Relaxed structures: CsPbBiCl6

Films of CsPbBiCl6 with (11-20) faces were cut to different thicknesses. Each has the bulk's composition, and bare surfaces. The in-plane lattice was held at the bulk's, and all atoms relaxed.

CsPbBiCl6 (P312), relaxed in HSE06:
{"group": "P312", "cell": {"a": 7.413, "c": 7.582}, "sites": [["Bi", "1f", "2/3", "1/3", 0.5], ["Cl", "6l", 0.384, 0.0188, 0.7083], ["Cs", "1a", 0, 0, 0], ["Pb", "1d", "1/3", "2/3", 0.5]]}

CsPbBiCl6 (P312), relaxed in PBEsol:
{"group": "P312", "cell": {"a": 7.305, "c": 7.446}, "sites": [["Bi", "1f", "2/3", "1/3", 0.5], ["Cl", "6l", 0.3823, 0.0169, 0.7135], ["Cs", "1a", 0, 0, 0], ["Pb", "1d", "1/3", "2/3", 0.5]]}

CsPbBiCl6 (P312), relaxed in r2SCAN+rVV10:
{"group": "P312", "cell": {"a": 7.366, "c": 7.154}, "sites": [["Bi", "1f", "2/3", "1/3", 0.5], ["Cl", "6l", 0.3896, 0.0172, 0.7248], ["Cs", "1a", 0, 0, 0], ["Pb", "1d", "1/3", "2/3", 0.5]]}

The (11-20) surface of CsPbBiCl6 (P312), 3.7 Å film, relaxed in HSE06:
9
Lattice="7.5904 0 0 0 12.8374 0 0 0 15.9152" pbc="T T F"
Cl 2.93 12.484 6.197
Cl 5.653 9.233 7.032
Cl 5.506 3.886 7.075
Pb 3.795 2.178 7.958
Cs 0 6.455 7.958
Bi 3.795 10.766 7.958
Cl 2.084 3.886 8.841
Cl 1.938 9.233 8.883
Cl 4.661 12.484 9.718

The (11-20) surface of CsPbBiCl6 (P312), 3.7 Å film, relaxed in PBEsol:
9
Lattice="7.4463 0 0 0 12.6528 0 0 0 15.9152" pbc="T T F"
Cl 2.897 12.365 6.167
Cl 5.44 3.799 7.061
Cl 5.588 9.103 7.097
Pb 3.723 2.098 7.958
Cs 0 6.31 7.958
Bi 3.723 10.646 7.958
Cl 1.859 9.103 8.818
Cl 2.006 3.799 8.854
Cl 4.549 12.365 9.748

The (11-20) surface of CsPbBiCl6 (P312), 3.7 Å film, relaxed in r2SCAN:
9
Lattice="7.5463 0 0 0 12.7662 0 0 0 15.9152" pbc="T T F"
Cl 2.909 12.438 6.169
Cl 5.48 3.847 7.049
Cl 5.643 9.192 7.055
Pb 3.773 2.135 7.958
Cs 0 6.397 7.958
Bi 3.773 10.728 7.958
Cl 2.066 3.847 8.866
Cl 1.903 9.192 8.86
Cl 4.637 12.438 9.746

The (11-20) surface of CsPbBiCl6 (P312), 7.3 Å film, relaxed in HSE06:
18
Lattice="7.5904 0 0 0 12.8374 0 0 0 19.5673" pbc="T T F"
Cl 5.629 9.68 6.66
Cl 2.577 12.022 7.506
Pb 3.749 2.119 7.919
Cl 6.087 0.11 8.122
Cl 4.646 4.621 8.287
Cs 7.157 6.961 8.56
Bi 4.579 10.835 8.617
Cl 1.341 3.181 8.846
Cl 3.416 8.239 9.035
Cl 4.174 1.821 10.533
Cl 6.25 9.599 10.722
Cs 0.434 0.542 11.007
Bi 3.012 4.417 10.951
Cl 2.945 11.039 11.28
Cl 1.503 6.529 11.445
Pb 3.842 8.537 11.649
Cl 5.013 5.604 12.061
Cl 1.961 3.261 12.908

The (11-20) surface of CsPbBiCl6 (P312), 7.3 Å film, relaxed in PBEsol:
18
Lattice="7.4463 0 0 0 12.6528 0 0 0 19.5673" pbc="T T F"
Cl 5.552 9.529 6.775
Cl 2.324 11.994 7.802
Pb 3.651 1.937 7.872
Cl 5.915 0.175 8.113
Cl 4.563 4.493 8.3
Cs 6.918 6.844 8.695
Bi 4.452 10.642 8.764
Cl 1.266 3.267 8.899
Cl 3.429 8.055 9.059
Cl 4.017 1.729 10.508
Cl 6.18 9.594 10.668
Bi 2.994 4.315 10.803
Cs 0.528 0.518 10.873
Cl 2.883 10.82 11.267
Cl 1.531 6.501 11.455
Pb 3.796 8.264 11.695
Cl 5.123 5.667 11.766
Cl 1.894 3.203 12.793

The (11-20) surface of CsPbBiCl6 (P312), 7.3 Å film, relaxed in r2SCAN:
18
Lattice="7.5463 0 0 0 12.7662 0 0 0 19.5673" pbc="T T F"
Cl 5.553 9.664 6.705
Pb 3.607 2.017 7.84
Cl 2.36 11.981 7.763
Cl 5.941 0.204 8.046
Cl 4.631 4.49 8.227
Cs 7.062 6.868 8.687
Bi 4.526 10.776 8.714
Cl 1.234 3.328 8.895
Cl 3.547 8.122 9.098
Cl 3.999 1.739 10.469
Cl 6.312 9.711 10.673
Cs 0.484 0.484 10.881
Bi 3.02 4.393 10.853
Cl 2.915 10.873 11.341
Cl 1.606 6.587 11.521
Pb 3.94 8.4 11.727
Cl 5.187 5.598 11.804
Cl 1.993 3.281 12.862

The (11-20) surface of CsPbBiCl6 (P312), 11.0 Å film, relaxed in HSE06:
27
Lattice="7.5904 0 0 0 12.8374 0 0 0 23.2194" pbc="T T F"
Cl 6.607 9.336 6.543
Cl 6.41 3.826 7.068
Bi 4.927 10.487 8.043
Cl 6.341 0.039 8.107
Pb 4.669 2.359 8.179
Cs 0.153 6.652 8.547
Cl 3.676 8.257 8.596
Cl 2.976 4.566 9.028
Cl 3.024 11.445 9.972
Cl 6.336 9.938 10.079
Cl 5.64 2.818 10.662
Cl 5.625 6.655 11.418
Cs 0 0.07 11.61
Bi 3.795 4.783 11.61
Pb 3.795 9.278 11.61
Cl 1.965 6.655 11.801
Cl 1.95 2.818 12.557
Cl 1.255 9.938 13.14
Cl 4.566 11.445 13.247
Cl 4.614 4.566 14.191
Cl 3.914 8.257 14.623
Cs 7.437 6.652 14.672
Pb 2.921 2.359 15.041
Cl 1.249 0.039 15.113
Bi 2.664 10.487 15.176
Cl 1.181 3.826 16.151
Cl 0.984 9.336 16.676

The (11-20) surface of CsPbBiCl6 (P312), 11.0 Å film, relaxed in PBEsol:
27
Lattice="7.4463 0 0 0 12.6528 0 0 0 23.2194" pbc="T T F"
Cl 6.521 9.15 6.623
Cl 6.291 3.732 7.186
Bi 4.859 10.358 8.137
Cl 6.315 0.036 8.203
Pb 4.558 2.265 8.299
Cs 0.125 6.561 8.612
Cl 3.549 8.143 8.74
Cl 2.923 4.508 9.036
Cl 3.042 11.404 9.983
Cl 6.278 9.761 10.166
Cl 5.556 2.779 10.756
Cl 5.558 6.625 11.457
Cs 0 0.03 11.61
Bi 3.723 4.726 11.61
Pb 3.723 9.085 11.61
Cl 1.888 6.625 11.763
Cl 1.891 2.779 12.463
Cl 1.168 9.761 13.054
Cl 4.404 11.404 13.236
Cl 4.524 4.508 14.184
Cl 3.897 8.143 14.479
Cs 7.321 6.561 14.607
Pb 2.888 2.265 14.921
Cl 1.131 0.036 15.016
Bi 2.587 10.358 15.083
Cl 1.155 3.732 16.034
Cl 0.926 9.15 16.596

The (11-20) surface of CsPbBiCl6 (P312), 11.0 Å film, relaxed in r2SCAN:
27
Lattice="7.5463 0 0 0 12.7662 0 0 0 23.2194" pbc="T T F"
Cl 6.607 9.266 6.567
Cl 6.322 3.732 7.161
Bi 4.933 10.45 8.078
Cl 6.383 0.036 8.157
Pb 4.586 2.264 8.282
Cs 0.121 6.606 8.578
Cl 3.638 8.218 8.68
Cl 2.981 4.561 9.017
Cl 3.074 11.49 9.965
Cl 6.349 9.864 10.117
Cl 5.602 2.797 10.745
Cl 5.621 6.675 11.459
Cs 0 0.045 11.61
Bi 3.773 4.785 11.61
Pb 3.773 9.21 11.61
Cl 1.925 6.675 11.76
Cl 1.944 2.797 12.475
Cl 1.198 9.864 13.102
Cl 4.472 11.49 13.254
Cl 4.565 4.561 14.202
Cl 3.908 8.218 14.539
Cs 7.425 6.606 14.641
Pb 2.96 2.264 14.938
Cl 1.163 0.036 15.063
Bi 2.613 10.45 15.141
Cl 1.224 3.732 16.059
Cl 0.939 9.266 16.652

The (11-20) surface of CsPbBiCl6 (P312), 14.6 Å film, relaxed in HSE06:
36
Lattice="7.5904 0 0 0 12.8374 0 0 0 26.8716" pbc="T T F"
Cl 4.093 9.83 6.639
Cl 6.047 3.948 7.303
Pb 4.243 2.287 8.09
Cl 5.86 12.784 8.076
Cl 2.051 12.639 8.256
Cs 7.542 6.713 8.586
Bi 3.955 11 8.781
Cl 2.04 3.999 9.28
Cl 2.206 9.125 9.766
Cl 5.889 9.431 10.276
Cl 4.941 6.005 10.7
Cl 4.864 2.197 10.759
Cs 0.084 12.403 11.366
Bi 3.118 4.262 11.668
Pb 3.939 8.378 11.902
Cl 1.502 6.272 12.159
Cl 3.347 11.123 12.64
Cl 1.565 2.398 12.891
Cl 6.026 8.816 13.981
Cl 4.244 4.704 14.231
Cl 6.089 12.69 14.713
Pb 3.652 1.959 14.969
Bi 4.472 10.681 15.204
Cs 7.507 5.984 15.505
Cl 2.726 8.616 16.113
Cl 2.65 12.424 16.171
Cl 1.702 3.012 16.596
Cl 5.384 2.707 17.105
Cl 5.55 10.418 17.592
Bi 3.635 4.581 18.091
Cs 0.049 0.294 18.285
Cl 5.539 6.221 18.615
Cl 1.731 6.365 18.796
Pb 3.348 8.706 18.781
Cl 1.543 10.367 19.569
Cl 3.498 3.411 20.232

The (11-20) surface of CsPbBiCl6 (P312), 14.6 Å film, relaxed in PBEsol:
36
Lattice="7.4463 0 0 0 12.6528 0 0 0 26.8716" pbc="T T F"
Cl 4.008 9.782 6.971
Cl 5.996 3.861 7.634
Pb 4.211 2.188 8.461
Cl 5.89 12.587 8.603
Cs 7.382 6.645 8.717
Cl 2.03 12.596 8.704
Bi 3.898 10.849 9.187
Cl 2.009 3.974 9.316
Cl 2.084 9.003 10.058
Cl 5.779 9.149 10.408
Cl 4.879 5.886 10.95
Cl 4.679 2.179 11.196
Cs 0.171 11.932 11.636
Bi 2.903 4.233 11.766
Cl 1.316 6.321 12.135
Pb 3.836 8.183 12.128
Cl 3.564 11.101 12.511
Cl 1.318 2.385 12.936
Cl 6.128 8.711 13.935
Cl 3.882 4.774 14.36
Pb 3.61 1.856 14.743
Cl 6.13 12.648 14.736
Bi 4.544 10.559 15.106
Cs 7.275 5.605 15.235
Cl 2.767 8.505 15.675
Cl 2.567 12.213 15.921
Cl 1.668 2.823 16.464
Cl 5.362 2.677 16.814
Cl 5.437 10.301 17.556
Bi 3.548 4.523 17.684
Cs 0.065 0.318 18.155
Cl 5.416 6.27 18.167
Cl 1.556 6.26 18.268
Pb 3.235 8.514 18.411
Cl 1.45 10.188 19.237
Cl 3.439 3.456 19.9

The (11-20) surface of CsPbBiCl6 (P312), 14.6 Å film, relaxed in r2SCAN:
36
Lattice="7.5463 0 0 0 12.7662 0 0 0 26.8716" pbc="T T F"
Cl 4.059 9.797 6.978
Cl 6.068 3.893 7.593
Pb 4.229 2.214 8.274
Cl 5.906 12.698 8.413
Cs 7.484 6.763 8.634
Cl 2.031 12.626 8.568
Bi 3.939 10.97 9.141
Cl 1.992 3.992 9.234
Cl 2.14 9.112 10.062
Cl 5.848 9.268 10.418
Cl 4.847 5.975 10.794
Cl 4.681 2.152 11.007
Cs 0.131 12.103 11.587
Bi 2.923 4.264 11.673
Cl 1.316 6.321 12.076
Pb 3.915 8.263 12.115
Cl 3.577 11.199 12.602
Cl 1.33 2.433 12.89
Cl 6.216 8.816 13.982
Cl 3.969 4.816 14.269
Pb 3.631 1.88 14.756
Cl 6.23 12.704 14.795
Bi 4.623 10.647 15.198
Cs 7.415 5.72 15.285
Cl 2.865 8.535 15.865
Cl 2.7 12.358 16.078
Cl 1.698 2.885 16.454
Cl 5.406 2.729 16.81
Cl 5.554 10.375 17.638
Bi 3.607 4.587 17.731
Cs 0.062 0.38 18.237
Cl 5.515 6.243 18.304
Cl 1.641 6.315 18.459
Pb 3.317 8.597 18.597
Cl 1.478 10.276 19.278
Cl 3.487 3.414 19.893

The (11-20) surface of CsPbBiCl6 (P312), 14.6 Å film, relaxed in r2SCAN+rVV10:
36
Lattice="7.1512 0 0 0 12.7595 0 0 0 26.8716" pbc="T T F"
Cl 4.09 9.579 7.17
Cl 5.425 4.015 7.565
Pb 3.758 2.187 8.309
Cl 5.596 0.034 8.368
Cl 1.834 12.386 8.439
Cs 7.009 6.85 8.5
Bi 3.82 10.932 9.22
Cl 1.517 3.886 9.337
Cl 2.012 9.112 10.164
Cl 5.661 9.242 10.544
Cl 4.455 6.025 10.695
Cl 4.28 2.089 11.035
Cs 0.115 12.187 11.573
Bi 2.584 4.283 11.694
Cl 1.043 6.375 12.059
Pb 3.706 8.224 12.194
Cl 3.471 11.266 12.614
Cl 0.974 2.543 12.922
Cl 6.177 8.923 13.95
Cl 3.68 4.886 14.258
Pb 3.446 1.844 14.678
Cl 6.108 12.755 14.813
Bi 4.567 10.662 15.178
Cs 7.036 5.808 15.299
Cl 2.872 8.468 15.837
Cl 2.696 12.405 16.176
Cl 1.49 2.862 16.328
Cl 5.139 2.733 16.707
Cl 5.635 10.265 17.535
Bi 3.331 4.552 17.651
Cs 0.142 0.47 18.371
Cl 5.317 6.007 18.433
Cl 1.555 6.414 18.503
Pb 3.393 8.567 18.562
Cl 1.726 10.395 19.307
Cl 3.061 3.2 19.702
